Relaxed structures: Ga7P3As4

In Ga7P3As4, one Ga atom in 14 (site 3 of 3) was replaced by Cd or Hg. All runs used one cell of 28 atoms, in which the atoms and the lattice relaxed.

Ga7P3As4 (R3), relaxed in PBEsol+D3(BJ) (GPAW):
{"group": "R3", "cell": {"a": 10.383, "c": 9.614}, "sites": [["As", "3a", 0, 0, 0.827], ["As", "9b", 0.0483, 0.2392, 0.4863], ["Ga", "3a", 0, 0, 0.5742], ["Ga", "9b", 0.0459, 0.2331, 0.233], ["Ga", "9b", 0.1359, 0.7095, 0.5756], ["P", "9b", 0.1427, 0.7129, 0.8213]]}

Cd substituting for Ga (site 3 of 3) in Ga7P3As4 (R3), 1 in 14, relaxed in r2SCAN (VASP):
{"group": "R3", "cell": {"a": 10.445, "c": 19.484}, "sites": [["As", "3a", 0, 0, 0.413], ["As", "3a", 0, 0, 0.9201], ["As", "9b", 0.1333, 0.7178, 0.4067], ["As", "9b", 0.1444, 0.7173, 0.9082], ["Cd", "3a", 0, 0, 0.7888], ["Ga", "3a", 0, 0, 0.2867], ["Ga", "9b", 0.042, 0.2401, 0.9564], ["Ga", "9b", 0.0431, 0.2395, 0.4556], ["Ga", "9b", 0.1449, 0.7144, 0.2824], ["Ga", "9b", 0.1454, 0.7098, 0.7822], ["P", "9b", 0.044, 0.2381, 0.078], ["P", "9b", 0.0476, 0.2372, 0.5776]]}

Cd substituting for Ga (site 3 of 3) in Ga7P3As4 (R3), 1 in 14, relaxed in PBEsol (VASP):
{"group": "R3", "cell": {"a": 10.42, "c": 19.449}, "sites": [["As", "3a", 0, 0, 0.4132], ["As", "3a", 0, 0, 0.9199], ["As", "9b", 0.1343, 0.7177, 0.4068], ["As", "9b", 0.1443, 0.7173, 0.908], ["Cd", "3a", 0, 0, 0.789], ["Ga", "3a", 0, 0, 0.2868], ["Ga", "9b", 0.042, 0.2405, 0.9565], ["Ga", "9b", 0.0428, 0.2396, 0.4557], ["Ga", "9b", 0.1451, 0.7142, 0.2823], ["Ga", "9b", 0.1455, 0.7099, 0.782], ["P", "9b", 0.0441, 0.2381, 0.078], ["P", "9b", 0.0475, 0.2371, 0.5776]]}

Cd substituting for Ga (site 3 of 3) in Ga7P3As4 (R3), 1 in 14, relaxed in PBEsol+D3(BJ) (GPAW):
{"group": "R3", "cell": {"a": 10.39, "c": 19.403}, "sites": [["As", "3a", 0, 0, 0.4129], ["As", "3a", 0, 0, 0.9191], ["As", "9b", 0.1356, 0.7173, 0.4071], ["As", "9b", 0.1443, 0.7173, 0.9081], ["Cd", "3a", 0, 0, 0.7891], ["Ga", "3a", 0, 0, 0.2868], ["Ga", "9b", 0.0426, 0.2404, 0.9562], ["Ga", "9b", 0.0437, 0.2397, 0.4556], ["Ga", "9b", 0.1448, 0.7145, 0.2826], ["Ga", "9b", 0.1451, 0.7102, 0.7822], ["P", "9b", 0.0444, 0.2385, 0.078], ["P", "9b", 0.0477, 0.2373, 0.5776]]}

Hg substituting for Ga (site 3 of 3) in Ga7P3As4 (R3), 1 in 14, relaxed in r2SCAN (VASP):
{"group": "R3", "cell": {"a": 10.448, "c": 19.488}, "sites": [["As", "3a", 0, 0, 0.413], ["As", "3a", 0, 0, 0.9208], ["As", "9b", 0.1334, 0.7178, 0.4066], ["As", "9b", 0.1443, 0.7172, 0.9082], ["Ga", "3a", 0, 0, 0.2866], ["Ga", "9b", 0.0422, 0.2408, 0.9563], ["Ga", "9b", 0.0429, 0.2395, 0.4556], ["Ga", "9b", 0.1451, 0.7143, 0.2822], ["Ga", "9b", 0.1457, 0.7101, 0.7822], ["Hg", "3a", 0, 0, 0.7896], ["P", "9b", 0.0442, 0.2382, 0.078], ["P", "9b", 0.0476, 0.2371, 0.5775]]}

Hg substituting for Ga (site 3 of 3) in Ga7P3As4 (R3), 1 in 14, relaxed in PBEsol (VASP):
{"group": "R3", "cell": {"a": 10.424, "c": 19.453}, "sites": [["As", "3a", 0, 0, 0.4131], ["As", "3a", 0, 0, 0.9207], ["As", "9b", 0.1342, 0.7178, 0.4067], ["As", "9b", 0.1442, 0.7172, 0.908], ["Ga", "3a", 0, 0, 0.2867], ["Ga", "9b", 0.0422, 0.2412, 0.9564], ["Ga", "9b", 0.0426, 0.2396, 0.4557], ["Ga", "9b", 0.1452, 0.7142, 0.2821], ["Ga", "9b", 0.1458, 0.7101, 0.782], ["Hg", "3a", 0, 0, 0.7898], ["P", "9b", 0.0442, 0.2382, 0.078], ["P", "9b", 0.0475, 0.2371, 0.5775]]}

Hg substituting for Ga (site 3 of 3) in Ga7P3As4 (R3), 1 in 14, relaxed in PBEsol+D3(BJ) (GPAW):
{"group": "R3", "cell": {"a": 10.395, "c": 19.411}, "sites": [["As", "3a", 0, 0, 0.4129], ["As", "3a", 0, 0, 0.9204], ["As", "9b", 0.1349, 0.7176, 0.4068], ["As", "9b", 0.1443, 0.7172, 0.908], ["Ga", "3a", 0, 0, 0.2866], ["Ga", "9b", 0.0429, 0.2413, 0.9562], ["Ga", "9b", 0.0434, 0.2395, 0.4556], ["Ga", "9b", 0.1449, 0.7145, 0.2823], ["Ga", "9b", 0.1454, 0.7103, 0.7822], ["Hg", "3a", 0, 0, 0.79], ["P", "9b", 0.0445, 0.2385, 0.078], ["P", "9b", 0.0478, 0.2373, 0.5776]]}
